Relaxed structures: InGa5N3As3

In InGa5N3As3, one N atom in 12 (site 1 of 3) was replaced by C, O or Si. All runs used one cell of 48 atoms, in which the atoms and the lattice relaxed.

InGa5N3As3 (P3m1), relaxed in r2SCAN:
{"group": "P3m1", "cell": {"a": 3.627, "c": 18.291}, "sites": [["As", "1a", 0, 0, 0.3031], ["As", "1a", 0, 0, 0.9258], ["As", "1c", "2/3", "1/3", 0.115], ["Ga", "1a", 0, 0, 0.171], ["Ga", "1a", 0, 0, 0.5267], ["Ga", "1a", 0, 0, 0.7896], ["Ga", "1c", "2/3", "1/3", 0.6585], ["Ga", "1c", "2/3", "1/3", 0.9816], ["In", "1c", "2/3", "1/3", 0.3819], ["N", "1a", 0, 0, 0.6328], ["N", "1c", "2/3", "1/3", 0.4993], ["N", "1c", "2/3", "1/3", 0.7647]]}

InGa5N3As3 (P3m1), relaxed in PBEsol:
{"group": "P3m1", "cell": {"a": 3.607, "c": 18.355}, "sites": [["As", "1b", "1/3", "2/3", 0.8854], ["As", "1c", "2/3", "1/3", 0.0754], ["As", "1c", "2/3", "1/3", 0.6967], ["Ga", "1b", "1/3", "2/3", 0.018], ["Ga", "1b", "1/3", "2/3", 0.3419], ["Ga", "1c", "2/3", "1/3", 0.212], ["Ga", "1c", "2/3", "1/3", 0.4729], ["Ga", "1c", "2/3", "1/3", 0.8282], ["In", "1b", "1/3", "2/3", 0.6169], ["N", "1b", "1/3", "2/3", 0.2354], ["N", "1b", "1/3", "2/3", 0.5005], ["N", "1c", "2/3", "1/3", 0.3668]]}

InGa5N3As3 (P3m1), relaxed in r2SCAN+rVV10:
{"group": "P3m1", "cell": {"a": 3.612, "c": 18.24}, "sites": [["As", "1a", 0, 0, 0.303], ["As", "1a", 0, 0, 0.9255], ["As", "1c", "2/3", "1/3", 0.1148], ["Ga", "1a", 0, 0, 0.1712], ["Ga", "1a", 0, 0, 0.5266], ["Ga", "1a", 0, 0, 0.7895], ["Ga", "1c", "2/3", "1/3", 0.6584], ["Ga", "1c", "2/3", "1/3", 0.9818], ["In", "1c", "2/3", "1/3", 0.3819], ["N", "1a", 0, 0, 0.633], ["N", "1c", "2/3", "1/3", 0.4995], ["N", "1c", "2/3", "1/3", 0.7647]]}

InGa5N3As3 (P3m1), relaxed in revPBE0:
{"group": "P3m1", "cell": {"a": 3.657, "c": 18.297}, "sites": [["As", "1a", 0, 0, 0.3042], ["As", "1a", 0, 0, 0.9268], ["As", "1c", "2/3", "1/3", 0.1159], ["Ga", "1a", 0, 0, 0.1711], ["Ga", "1a", 0, 0, 0.526], ["Ga", "1a", 0, 0, 0.7909], ["Ga", "1c", "2/3", "1/3", 0.6588], ["Ga", "1c", "2/3", "1/3", 0.9814], ["In", "1c", "2/3", "1/3", 0.3806], ["N", "1a", 0, 0, 0.6318], ["N", "1c", "2/3", "1/3", 0.4977], ["N", "1c", "2/3", "1/3", 0.7648]]}

InGa5N3As3 (P3m1), relaxed in HSE06:
{"group": "P3m1", "cell": {"a": 3.64, "c": 18.228}, "sites": [["As", "1a", 0, 0, 0.3042], ["As", "1a", 0, 0, 0.9265], ["As", "1c", "2/3", "1/3", 0.1157], ["Ga", "1a", 0, 0, 0.1713], ["Ga", "1a", 0, 0, 0.5261], ["Ga", "1a", 0, 0, 0.7906], ["Ga", "1c", "2/3", "1/3", 0.6586], ["Ga", "1c", "2/3", "1/3", 0.9814], ["In", "1c", "2/3", "1/3", 0.3808], ["N", "1a", 0, 0, 0.6321], ["N", "1c", "2/3", "1/3", 0.498], ["N", "1c", "2/3", "1/3", 0.7647]]}

C substituting for N (site 1 of 3) in InGa5N3As3 (P3m1), 1 in 12, spin-polarized, relaxed in r2SCAN:
{"group": "P3m1", "cell": {"a": 7.267, "c": 18.264}, "sites": [["As", "1a", 0, 0, 0.3039], ["As", "1a", 0, 0, 0.925], ["As", "1b", "1/3", "2/3", 0.1154], ["As", "3d", 0.0002, 0.5001, 0.9273], ["As", "3d", 0.002, 0.501, 0.3021], ["As", "3d", 0.3321, 0.166, 0.1155], ["C", "1a", 0, 0, 0.6355], ["Ga", "1a", 0, 0, 0.1719], ["Ga", "1a", 0, 0, 0.5285], ["Ga", "1a", 0, 0, 0.7876], ["Ga", "1b", "1/3", "2/3", 0.6589], ["Ga", "1b", "1/3", "2/3", 0.9823], ["Ga", "3d", 0.327, 0.1635, 0.6596], ["Ga", "3d", 0.3316, 0.1658, 0.9818], ["Ga", "3d", 0.5001, 0.0002, 0.1703], ["Ga", "3d", 0.5019, 0.0039, 0.7912], ["Ga", "3d", 0.502, 0.0039, 0.5274], ["In", "1b", "1/3", "2/3", 0.3805], ["In", "3d", 0.3363, 0.1681, 0.3791], ["N", "1b", "1/3", "2/3", 0.4975], ["N", "1b", "1/3", "2/3", 0.7653], ["N", "3d", 0.0002, 0.5001, 0.6326], ["N", "3d", 0.339, 0.1695, 0.4957], ["N", "3d", 0.34, 0.17, 0.7666]]}

C substituting for N (site 1 of 3) in InGa5N3As3 (P3m1), 1 in 12, spin-polarized, relaxed in PBEsol:
{"group": "P3m1", "cell": {"a": 7.189, "c": 18.448}, "sites": [["As", "1a", 0, 0, 0.3034], ["As", "1a", 0, 0, 0.9216], ["As", "1b", "1/3", "2/3", 0.1146], ["As", "3d", 0.0003, 0.5002, 0.9251], ["As", "3d", 0.0033, 0.5017, 0.302], ["As", "3d", 0.3316, 0.1658, 0.1139], ["C", "1a", 0, 0, 0.6364], ["Ga", "1a", 0, 0, 0.1727], ["Ga", "1a", 0, 0, 0.5294], ["Ga", "1a", 0, 0, 0.7829], ["Ga", "1b", "1/3", "2/3", 0.6586], ["Ga", "1b", "1/3", "2/3", 0.9829], ["Ga", "3d", 0.3289, 0.1644, 0.6591], ["Ga", "3d", 0.3302, 0.1651, 0.9817], ["Ga", "3d", 0.5006, 0.0012, 0.1711], ["Ga", "3d", 0.5013, 0.0027, 0.5282], ["Ga", "3d", 0.5017, 0.0033, 0.7887], ["In", "1b", "1/3", "2/3", 0.3849], ["In", "3d", 0.3362, 0.1681, 0.3826], ["N", "1b", "1/3", "2/3", 0.5001], ["N", "1b", "1/3", "2/3", 0.7648], ["N", "3d", 0.3376, 0.1688, 0.4974], ["N", "3d", 0.3398, 0.1699, 0.7659], ["N", "3d", 0.5004, 0.0008, 0.6333]]}

C substituting for N (site 1 of 3) in InGa5N3As3 (P3m1), 1 in 12, spin-polarized, relaxed in r2SCAN+rVV10:
{"group": "P3m1", "cell": {"a": 7.229, "c": 18.247}, "sites": [["As", "1a", 0, 0, 0.3039], ["As", "1a", 0, 0, 0.9239], ["As", "1b", "1/3", "2/3", 0.1154], ["As", "3d", 0.0002, 0.5001, 0.9267], ["As", "3d", 0.002, 0.501, 0.3021], ["As", "3d", 0.3319, 0.166, 0.1152], ["C", "1a", 0, 0, 0.636], ["Ga", "1a", 0, 0, 0.1723], ["Ga", "1a", 0, 0, 0.5287], ["Ga", "1a", 0, 0, 0.7859], ["Ga", "1b", "1/3", "2/3", 0.6587], ["Ga", "1b", "1/3", "2/3", 0.9829], ["Ga", "3d", 0.3279, 0.164, 0.6594], ["Ga", "3d", 0.3311, 0.1655, 0.9821], ["Ga", "3d", 0.5002, 0.0005, 0.1707], ["Ga", "3d", 0.5017, 0.0035, 0.5274], ["Ga", "3d", 0.5019, 0.0037, 0.7905], ["In", "1b", "1/3", "2/3", 0.3811], ["In", "3d", 0.3362, 0.1681, 0.3797], ["N", "1b", "1/3", "2/3", 0.498], ["N", "1b", "1/3", "2/3", 0.7653], ["N", "3d", 0.3384, 0.1692, 0.4962], ["N", "3d", 0.3402, 0.1701, 0.7665], ["N", "3d", 0.5001, 0.0001, 0.6328]]}

C substituting for N (site 1 of 3) in InGa5N3As3 (P3m1), 1 in 12, spin-polarized, relaxed in revPBE0:
{"group": "P3m1", "cell": {"a": 7.291, "c": 18.373}, "sites": [["As", "1a", 0, 0, 0.3047], ["As", "1a", 0, 0, 0.9245], ["As", "1b", "1/3", "2/3", 0.1157], ["As", "3d", 0.0001, 0.5001, 0.9267], ["As", "3d", 0.0019, 0.5009, 0.303], ["As", "3d", 0.332, 0.166, 0.1158], ["C", "1a", 0, 0, 0.6354], ["Ga", "1a", 0, 0, 0.1725], ["Ga", "1a", 0, 0, 0.5285], ["Ga", "1a", 0, 0, 0.7865], ["Ga", "1b", "1/3", "2/3", 0.6586], ["Ga", "1b", "1/3", "2/3", 0.9825], ["Ga", "3d", 0.3268, 0.1634, 0.6594], ["Ga", "3d", 0.3316, 0.1658, 0.9821], ["Ga", "3d", 0.5001, 0.0002, 0.1709], ["Ga", "3d", 0.5019, 0.0037, 0.5275], ["Ga", "3d", 0.5019, 0.0038, 0.7902], ["In", "1b", "1/3", "2/3", 0.3811], ["In", "3d", 0.3363, 0.1681, 0.3797], ["N", "1b", "1/3", "2/3", 0.4971], ["N", "1b", "1/3", "2/3", 0.7649], ["N", "3d", 0.0004, 0.5002, 0.6323], ["N", "3d", 0.3387, 0.1694, 0.4954], ["N", "3d", 0.3396, 0.1698, 0.7662]]}

C substituting for N (site 1 of 3) in InGa5N3As3 (P3m1), 1 in 12, spin-polarized, relaxed in HSE06:
{"group": "P3m1", "cell": {"a": 7.257, "c": 18.305}, "sites": [["As", "1a", 0, 0, 0.3049], ["As", "1a", 0, 0, 0.9238], ["As", "1b", "1/3", "2/3", 0.1157], ["As", "3d", 0.0002, 0.5001, 0.9265], ["As", "3d", 0.0019, 0.501, 0.3032], ["As", "3d", 0.3319, 0.1659, 0.1157], ["C", "1a", 0, 0, 0.6357], ["Ga", "1a", 0, 0, 0.1729], ["Ga", "1a", 0, 0, 0.5286], ["Ga", "1a", 0, 0, 0.7855], ["Ga", "1b", "1/3", "2/3", 0.6585], ["Ga", "1b", "1/3", "2/3", 0.9827], ["Ga", "3d", 0.3275, 0.1638, 0.6592], ["Ga", "3d", 0.3312, 0.1656, 0.9822], ["Ga", "3d", 0.5002, 0.0003, 0.1711], ["Ga", "3d", 0.5018, 0.0036, 0.5274], ["Ga", "3d", 0.5019, 0.0038, 0.79], ["In", "1b", "1/3", "2/3", 0.3812], ["In", "3d", 0.3363, 0.1682, 0.3799], ["N", "1b", "1/3", "2/3", 0.4974], ["N", "1b", "1/3", "2/3", 0.7648], ["N", "3d", 0.0002, 0.5001, 0.6324], ["N", "3d", 0.3385, 0.1693, 0.4957], ["N", "3d", 0.3398, 0.1699, 0.7661]]}

Si substituting for N (site 1 of 3) in InGa5N3As3 (P3m1), 1 in 12, spin-polarized, relaxed in r2SCAN:
{"group": "P3m1", "cell": {"a": 7.367, "c": 18.349}, "sites": [["As", "1a", 0, 0, 0.3048], ["As", "1a", 0, 0, 0.9244], ["As", "1b", "1/3", "2/3", 0.1159], ["As", "3d", 0.001, 0.5005, 0.9315], ["As", "3d", 0.0095, 0.5047, 0.2998], ["As", "3d", 0.3295, 0.1648, 0.1162], ["Ga", "1a", 0, 0, 0.1732], ["Ga", "1a", 0, 0, 0.5144], ["Ga", "1a", 0, 0, 0.7864], ["Ga", "1b", "1/3", "2/3", 0.6623], ["Ga", "1b", "1/3", "2/3", 0.9839], ["Ga", "3d", 0.3289, 0.1645, 0.9821], ["Ga", "3d", 0.3651, 0.1825, 0.663], ["Ga", "3d", 0.5002, 0.0005, 0.1682], ["Ga", "3d", 0.505, 0.0099, 0.5257], ["Ga", "3d", 0.5068, 0.0135, 0.7972], ["In", "1b", "1/3", "2/3", 0.3818], ["In", "3d", 0.3442, 0.1721, 0.374], ["N", "1b", "1/3", "2/3", 0.4983], ["N", "1b", "1/3", "2/3", 0.7674], ["N", "3d", 0.3454, 0.1727, 0.4899], ["N", "3d", 0.3588, 0.1794, 0.7707], ["N", "3d", 0.5064, 0.0129, 0.631], ["Si", "1a", 0, 0, 0.6396]]}

Si substituting for N (site 1 of 3) in InGa5N3As3 (P3m1), 1 in 12, spin-polarized, relaxed in PBEsol:
{"group": "P3m1", "cell": {"a": 7.288, "c": 18.517}, "sites": [["As", "1a", 0, 0, 0.3057], ["As", "1a", 0, 0, 0.9208], ["As", "1b", "1/3", "2/3", 0.1157], ["As", "3d", 0.0012, 0.5006, 0.9295], ["As", "3d", 0.019, 0.5095, 0.2992], ["As", "3d", 0.327, 0.1635, 0.1148], ["Ga", "1a", 0, 0, 0.1755], ["Ga", "1a", 0, 0, 0.5132], ["Ga", "1a", 0, 0, 0.7811], ["Ga", "1b", "1/3", "2/3", 0.6604], ["Ga", "1b", "1/3", "2/3", 0.9852], ["Ga", "3d", 0.3263, 0.1632, 0.9823], ["Ga", "3d", 0.3657, 0.1828, 0.6629], ["Ga", "3d", 0.5015, 0.003, 0.1687], ["Ga", "3d", 0.5047, 0.0095, 0.7945], ["Ga", "3d", 0.505, 0.01, 0.527], ["In", "1b", "1/3", "2/3", 0.3896], ["In", "3d", 0.3497, 0.1749, 0.3763], ["N", "1b", "1/3", "2/3", 0.5043], ["N", "1b", "1/3", "2/3", 0.7663], ["N", "3d", 0.3461, 0.1731, 0.4905], ["N", "3d", 0.3549, 0.1774, 0.7703], ["N", "3d", 0.5062, 0.0124, 0.632], ["Si", "1a", 0, 0, 0.638]]}

Si substituting for N (site 1 of 3) in InGa5N3As3 (P3m1), 1 in 12, spin-polarized, relaxed in r2SCAN+rVV10:
{"group": "P3m1", "cell": {"a": 7.331, "c": 18.317}, "sites": [["As", "1a", 0, 0, 0.305], ["As", "1a", 0, 0, 0.9238], ["As", "1b", "1/3", "2/3", 0.1158], ["As", "3d", 0.001, 0.5005, 0.9312], ["As", "3d", 0.01, 0.505, 0.2996], ["As", "3d", 0.3291, 0.1646, 0.116], ["Ga", "1a", 0, 0, 0.1737], ["Ga", "1a", 0, 0, 0.514], ["Ga", "1a", 0, 0, 0.7859], ["Ga", "1b", "1/3", "2/3", 0.6619], ["Ga", "1b", "1/3", "2/3", 0.9843], ["Ga", "3d", 0.3285, 0.1642, 0.9825], ["Ga", "3d", 0.3649, 0.1824, 0.663], ["Ga", "3d", 0.5003, 0.0007, 0.1683], ["Ga", "3d", 0.5047, 0.0093, 0.5257], ["Ga", "3d", 0.5059, 0.0118, 0.797], ["In", "1b", "1/3", "2/3", 0.3821], ["In", "3d", 0.3447, 0.1724, 0.3742], ["N", "1b", "1/3", "2/3", 0.4987], ["N", "1b", "1/3", "2/3", 0.7674], ["N", "3d", 0.3452, 0.1726, 0.4901], ["N", "3d", 0.3577, 0.1789, 0.7708], ["N", "3d", 0.5058, 0.0117, 0.6312], ["Si", "1a", 0, 0, 0.6391]]}

Si substituting for N (site 1 of 3) in InGa5N3As3 (P3m1), 1 in 12, spin-polarized, relaxed in revPBE0:
{"group": "P3m1", "cell": {"a": 7.387, "c": 18.464}, "sites": [["As", "1a", 0, 0, 0.3056], ["As", "1a", 0, 0, 0.9244], ["As", "1b", "1/3", "2/3", 0.1162], ["As", "3d", 0.0009, 0.5005, 0.9308], ["As", "3d", 0.0101, 0.505, 0.3007], ["As", "3d", 0.3295, 0.1647, 0.1166], ["Ga", "1a", 0, 0, 0.1739], ["Ga", "1a", 0, 0, 0.5138], ["Ga", "1a", 0, 0, 0.7855], ["Ga", "1b", "1/3", "2/3", 0.662], ["Ga", "1b", "1/3", "2/3", 0.9844], ["Ga", "3d", 0.3291, 0.1646, 0.9829], ["Ga", "3d", 0.3649, 0.1824, 0.6627], ["Ga", "3d", 0.5002, 0.0004, 0.1689], ["Ga", "3d", 0.505, 0.01, 0.5257], ["Ga", "3d", 0.5066, 0.0132, 0.796], ["In", "1b", "1/3", "2/3", 0.3826], ["In", "3d", 0.3444, 0.1722, 0.3745], ["N", "1b", "1/3", "2/3", 0.4981], ["N", "1b", "1/3", "2/3", 0.7669], ["N", "3d", 0.3454, 0.1727, 0.4895], ["N", "3d", 0.3571, 0.1785, 0.7704], ["N", "3d", 0.5061, 0.0122, 0.6309], ["Si", "1a", 0, 0, 0.6386]]}

Si substituting for N (site 1 of 3) in InGa5N3As3 (P3m1), 1 in 12, spin-polarized, relaxed in HSE06:
{"group": "P3m1", "cell": {"a": 7.353, "c": 18.402}, "sites": [["As", "1a", 0, 0, 0.3058], ["As", "1a", 0, 0, 0.924], ["As", "1b", "1/3", "2/3", 0.1161], ["As", "3d", 0.0009, 0.5005, 0.9306], ["As", "3d", 0.0105, 0.5052, 0.3006], ["As", "3d", 0.3292, 0.1646, 0.1164], ["Ga", "1a", 0, 0, 0.1742], ["Ga", "1a", 0, 0, 0.5137], ["Ga", "1a", 0, 0, 0.7854], ["Ga", "1b", "1/3", "2/3", 0.6618], ["Ga", "1b", "1/3", "2/3", 0.9844], ["Ga", "3d", 0.3289, 0.1645, 0.9828], ["Ga", "3d", 0.365, 0.1825, 0.6627], ["Ga", "3d", 0.5003, 0.0005, 0.1689], ["Ga", "3d", 0.505, 0.0099, 0.5257], ["Ga", "3d", 0.5062, 0.0123, 0.7959], ["In", "1b", "1/3", "2/3", 0.3828], ["In", "3d", 0.3448, 0.1724, 0.3746], ["N", "1b", "1/3", "2/3", 0.4985], ["N", "1b", "1/3", "2/3", 0.7668], ["N", "3d", 0.3455, 0.1727, 0.4897], ["N", "3d", 0.3566, 0.1783, 0.7704], ["N", "3d", 0.5059, 0.0119, 0.631], ["Si", "1a", 0, 0, 0.6384]]}
